Relaxed structures: InGa2AlSb4

The Ga and In atoms of InGa2AlSb4 were arranged in different patterns on the sites that they share. All patterns used one cell of 16 atoms with 6 of these sites, and the atoms and the lattice relaxed.

InGa2AlSb4 (C2), relaxed in r2SCAN (VASP):
{"group": "C2", "cell": {"a": 8.848, "b": 12.458, "c": 6.258, "beta": 134.98}, "sites": [["Al", "2b", 0, 0.2501, 0.5], ["Ga", "2a", 0, 0, 0], ["Ga", "2b", 0, 0.75, 0.5], ["In", "2a", 0, 0.5, 0], ["Sb", "4c", 0.2377, 0.871, 0.9979], ["Sb", "4c", 0.2398, 0.129, 0.4775]]}

InGa2AlSb4 (C2), relaxed in PBEsol (VASP):
{"group": "C2", "cell": {"a": 8.815, "b": 12.402, "c": 6.236, "beta": 134.97}, "sites": [["Al", "2b", 0, 0.2501, 0.5], ["Ga", "2a", 0, 0.0001, 0], ["Ga", "2b", 0, 0.75, 0.5], ["In", "2a", 0, 0.4999, 0], ["Sb", "4c", 0.2373, 0.8711, 0.9971], ["Sb", "4c", 0.2403, 0.1288, 0.4778]]}

InGa2AlSb4 (C2), relaxed in optPBE-vdW (VASP):
{"group": "C2", "cell": {"a": 8.983, "b": 12.663, "c": 6.355, "beta": 134.97}, "sites": [["Al", "2b", 0, 0.2501, 0.5], ["Ga", "2a", 0, 0.0001, 0], ["Ga", "2b", 0, 0.7499, 0.5], ["In", "2a", 0, 0.4999, 0], ["Sb", "4c", 0.2388, 0.8708, 0.9997], ["Sb", "4c", 0.2391, 0.1292, 0.4782]]}

InGa2AlSb4 (C2), relaxed in LDA (GPAW):
{"group": "C2", "cell": {"a": 8.714, "b": 12.26, "c": 6.164, "beta": 134.97}, "sites": [["Al", "2b", 0, 0.2501, 0.5], ["Ga", "2a", 0, 0.0001, 0], ["Ga", "2b", 0, 0.75, 0.5], ["In", "2a", 0, 0.4999, 0], ["Sb", "4c", 0.2377, 0.8713, 0.9972], ["Sb", "4c", 0.2407, 0.1287, 0.4786]]}

InGa2AlSb4 (Fmm2), relaxed in r2SCAN (VASP):
{"group": "Fmm2", "cell": {"a": 8.838, "b": 8.844, "c": 12.496}, "sites": [["Al", "4a", 0, 0, 0.7501], ["Ga", "8b", 0.25, 0.25, 0], ["In", "4a", 0, 0, 0.2499], ["Sb", "8c", 0, 0.24, 0.8795], ["Sb", "8d", 0.2399, 0, 0.6204]]}

InGa2AlSb4 (Fmm2), relaxed in PBEsol (VASP):
{"group": "Fmm2", "cell": {"a": 8.802, "b": 8.81, "c": 12.447}, "sites": [["Al", "4a", 0, 0, 0.7501], ["Ga", "8b", 0.25, 0.25, 0], ["In", "4a", 0, 0, 0.2499], ["Sb", "8c", 0, 0.2405, 0.8797], ["Sb", "8d", 0.2403, 0, 0.6203]]}

InGa2AlSb4 (Fmm2), relaxed in LDA (GPAW):
{"group": "Fmm2", "cell": {"a": 8.701, "b": 8.708, "c": 12.306}, "sites": [["Al", "4a", 0, 0, 0.7501], ["Ga", "8b", 0.25, 0.25, 0], ["In", "4a", 0, 0, 0.2499], ["Sb", "8c", 0, 0.2408, 0.8795], ["Sb", "8d", 0.2406, 0, 0.6204]]}

InGa2AlSb4 (Ama2), relaxed in PBEsol (VASP):
{"group": "Ama2", "cell": {"a": 8.812, "b": 8.824, "c": 12.451}, "sites": [["Al", "4b", 0.25, 0.2512, 0.7501], ["Ga", "4a", 0, 0, 0], ["Ga", "4b", 0.25, 0.2492, 0.2499], ["In", "4a", 0, 0, 0.4993], ["Sb", "4b", 0.25, 0.0018, 0.1243], ["Sb", "4b", 0.25, 0.4991, 0.134], ["Sb", "8c", 0.0014, 0.2585, 0.3712]]}

InGa2AlSb4 (Ama2), relaxed in LDA (GPAW):
{"group": "Ama2", "cell": {"a": 8.716, "b": 8.718, "c": 12.295}, "sites": [["Al", "4b", 0.25, 0.2511, 0.7502], ["Ga", "4a", 0, 0, 0], ["Ga", "4b", 0.25, 0.2494, 0.25], ["In", "4a", 0, 0, 0.4994], ["Sb", "4b", 0.25, 0.0017, 0.1243], ["Sb", "4b", 0.25, 0.4991, 0.1336], ["Sb", "8c", 0.0014, 0.2582, 0.3713]]}

InGa2AlSb4 (Aem2), relaxed in PBEsol (VASP):
{"group": "Aem2", "cell": {"a": 8.821, "b": 8.8, "c": 12.43}, "sites": [["Al", "4c", 0.2438, 0.25, 0.7502], ["Ga", "4a", 0, 0, 0.0005], ["Ga", "4c", 0.2414, 0.25, 0.25], ["In", "4b", 0.5, 0, 0.0001], ["Sb", "4c", 0.0005, 0.25, 0.3792], ["Sb", "4c", 0.4976, 0.25, 0.3624], ["Sb", "8d", 0.2387, 0.0013, 0.1288]]}

InGa2AlSb4 (Aem2), relaxed in optPBE-vdW (VASP):
{"group": "Aem2", "cell": {"a": 8.995, "b": 8.962, "c": 12.693}, "sites": [["Al", "4c", 0.2432, 0.25, 0.7503], ["Ga", "4a", 0, 0, 0.0007], ["Ga", "4c", 0.2423, 0.25, 0.2501], ["In", "4b", 0.5, 0, 0.0001], ["Sb", "4c", 0.0001, 0.25, 0.8787], ["Sb", "4c", 0.4995, 0.25, 0.362], ["Sb", "8d", 0.2389, 0, 0.1291]]}

InGa2AlSb4 (Aem2), relaxed in LDA (GPAW):
{"group": "Aem2", "cell": {"a": 8.72, "b": 8.701, "c": 12.286}, "sites": [["Al", "4c", 0.2439, 0.25, 0.7502], ["Ga", "4a", 0, 0, 0.0004], ["Ga", "4c", 0.242, 0.25, 0.25], ["In", "4b", 0.5, 0, 0.0001], ["Sb", "4c", 0.0007, 0.25, 0.3791], ["Sb", "4c", 0.4978, 0.25, 0.3628], ["Sb", "8d", 0.2391, 0.0013, 0.1287]]}
